Relaxed structures: GeSi5

Films of GeSi5 were cut with (010) or (100) faces. Hydrogen caps every broken bond. Indices refer to the conventional cell of the ordered crystal (Pmn21). On the cubic axes of the simpler crystal in which Si and Ge aren't told apart, (010) is of the type {110} and (100) is of the type {110}. The in-plane lattice was held at the bulk's, and all atoms relaxed.

GeSi5 (Pmn21), relaxed in HSE06:
{"group": "Pmn2_1", "cell": {"a": 3.874, "b": 11.615, "c": 5.474}, "sites": [["Ge", "2a", 0, 0.585, 0.751], ["Si", "2a", 0, 0.0827, 0.4971], ["Si", "2a", 0, 0.2472, 0.75], ["Si", "2a", 0, 0.4137, 0.5063], ["Si", "2a", 0, 0.7537, 0.4966], ["Si", "2a", 0, 0.9179, 0.7491]]}

GeSi5 (Pmn21), relaxed in PBEsol:
{"group": "Pmn2_1", "cell": {"a": 3.869, "b": 11.599, "c": 5.465}, "sites": [["Ge", "2a", 0, 0.585, 0.7509], ["Si", "2a", 0, 0.0827, 0.497], ["Si", "2a", 0, 0.2472, 0.7501], ["Si", "2a", 0, 0.4137, 0.5062], ["Si", "2a", 0, 0.7537, 0.4966], ["Si", "2a", 0, 0.9179, 0.7492]]}

The (010) surface of GeSi5 (Pmn21), 11.6 Å film, hydrogen-capped, relaxed in HSE06:
16
Lattice="5.4735 0 0 0 3.8737 0 0 0 25.2163" pbc="T T F"
H 3.235 0 6.543
H 0.886 1.937 6.602
Ge 4.117 0 7.805
Si 0.019 1.937 7.817
Si 2.715 0 9.747
Si 1.364 1.937 9.74
Si 5.454 1.937 11.649
Si 4.095 0 11.654
Si 2.717 0 13.568
Si 1.358 1.937 13.562
Si 4.1 0 15.476
Si 5.452 1.937 15.469
Si 2.755 0 17.399
Ge 1.38 1.937 17.411
H 3.622 0 18.615
H 0.498 1.937 18.674

The (010) surface of GeSi5 (Pmn21), 11.6 Å film, hydrogen-capped, relaxed in PBEsol:
16
Lattice="5.4648 0 0 0 3.8692 0 0 0 25.2163" pbc="T T F"
H 3.217 0 6.547
H 0.895 1.935 6.599
Ge 4.109 0 7.813
Si 0.019 1.935 7.824
Si 1.362 1.935 9.745
Si 2.711 0 9.751
Si 4.09 0 11.656
Si 5.445 1.935 11.65
Si 2.712 0 13.566
Si 1.357 1.935 13.561
Si 4.094 0 15.472
Si 5.444 1.935 15.465
Si 2.751 0 17.392
Ge 1.377 1.935 17.403
H 3.628 0 18.618
H 0.485 1.935 18.67

The (010) surface of GeSi5 (Pmn21), 11.6 Å film, hydrogen-capped, relaxed in r2SCAN:
16
Lattice="5.4746 0 0 0 3.8747 0 0 0 25.2163" pbc="T T F"
H 3.238 0 6.548
H 0.881 1.937 6.598
Ge 4.119 0 7.806
Si 0.016 1.937 7.816
Si 2.716 0 9.744
Si 1.365 1.937 9.737
Si 5.456 1.937 11.647
Si 4.097 0 11.653
Si 2.719 0 13.569
Si 1.359 1.937 13.563
Si 4.102 0 15.48
Si 5.454 1.937 15.472
Si 2.753 0 17.401
Ge 1.382 1.937 17.41
H 3.618 0 18.618
H 0.501 1.937 18.668

The (100) surface of GeSi5 (Pmn21), 7.7 Å film, hydrogen-capped, relaxed in HSE06:
36
Lattice="11.6153 0 0 0 5.4735 0 0 0 21.3344" pbc="T T F"
H 4.791 2.251 6.496
H 6.822 4.647 6.536
H 0.946 2.209 6.582
H 8.781 2.242 6.587
H 2.846 4.599 6.578
H 10.658 4.615 6.585
Si 6.81 0.042 7.75
Si 10.651 0.001 7.808
Si 0.954 1.349 7.805
Ge 4.823 1.362 7.753
Si 8.742 1.362 7.794
Si 2.865 5.469 7.792
Si 0.965 2.73 9.708
Si 8.741 2.722 9.709
Si 4.813 2.765 9.688
Si 2.883 4.103 9.702
Ge 6.789 4.12 9.692
Si 10.656 4.094 9.711
Si 6.802 0.028 11.646
Si 0.96 1.357 11.623
Ge 4.827 1.384 11.643
Si 8.733 1.367 11.632
Si 2.874 5.458 11.625
Si 10.65 5.466 11.626
Si 0.964 2.738 13.527
Si 8.75 2.733 13.543
Si 2.873 4.099 13.54
Si 10.661 4.086 13.53
Si 4.805 2.779 13.584
Ge 6.792 4.099 13.581
H 0.957 1.879 14.749
H 2.834 4.978 14.748
H 4.793 1.91 14.799
H 8.769 1.863 14.757
H 10.669 4.945 14.752
H 6.824 4.988 14.839

The (100) surface of GeSi5 (Pmn21), 7.7 Å film, hydrogen-capped, relaxed in PBEsol:
36
Lattice="11.5991 0 0 0 5.4648 0 0 0 21.3344" pbc="T T F"
H 4.783 2.259 6.499
H 6.809 4.626 6.532
H 0.944 2.22 6.577
H 8.769 2.253 6.582
H 2.846 4.578 6.573
H 10.643 4.593 6.58
Si 6.799 0.041 7.755
Si 0.953 1.348 7.807
Ge 4.816 1.36 7.761
Si 8.729 1.361 7.797
Si 2.862 5.46 7.796
Si 10.636 5.464 7.811
Si 0.964 2.725 9.71
Si 8.728 2.718 9.711
Si 4.807 2.76 9.691
Si 2.879 4.097 9.704
Ge 6.779 4.114 9.694
Si 10.641 4.087 9.713
Si 6.792 0.028 11.644
Si 0.958 1.355 11.622
Ge 4.82 1.382 11.641
Si 8.72 1.364 11.63
Si 2.871 5.45 11.623
Si 10.635 5.457 11.624
Si 0.963 2.732 13.524
Si 8.737 2.728 13.539
Si 2.87 4.094 13.537
Si 10.646 4.081 13.527
Si 4.8 2.774 13.579
Ge 6.783 4.092 13.574
H 8.753 1.846 14.761
H 0.956 1.86 14.754
H 4.79 1.894 14.802
H 2.83 4.986 14.752
H 6.816 4.992 14.836
H 10.655 4.953 14.757

The (100) surface of GeSi5 (Pmn21), 7.7 Å film, hydrogen-capped, relaxed in r2SCAN:
36
Lattice="11.618 0 0 0 5.4746 0 0 0 21.3344" pbc="T T F"
H 4.796 2.249 6.506
H 6.818 4.646 6.54
H 0.948 2.211 6.582
H 8.778 2.241 6.587
H 2.853 4.603 6.578
H 10.66 4.617 6.585
Si 6.809 0.04 7.754
Si 10.653 0.002 7.807
Si 0.955 1.35 7.804
Ge 4.825 1.36 7.76
Si 8.741 1.362 7.794
Si 2.868 5.472 7.792
Si 0.965 2.731 9.708
Si 8.741 2.724 9.709
Si 4.816 2.765 9.69
Si 2.885 4.104 9.702
Ge 6.789 4.12 9.693
Si 10.657 4.095 9.71
Si 6.802 0.028 11.644
Si 0.961 1.358 11.624
Ge 4.829 1.383 11.642
Si 8.733 1.367 11.632
Si 2.877 5.461 11.625
Si 10.653 5.469 11.626
Si 0.965 2.739 13.528
Si 8.75 2.735 13.542
Si 2.877 4.099 13.54
Si 10.663 4.088 13.531
Si 4.809 2.777 13.58
Ge 6.793 4.098 13.574
H 0.958 1.88 14.75
H 2.84 4.979 14.748
H 4.8 1.909 14.794
H 8.765 1.866 14.757
H 10.67 4.948 14.752
H 6.822 4.986 14.828
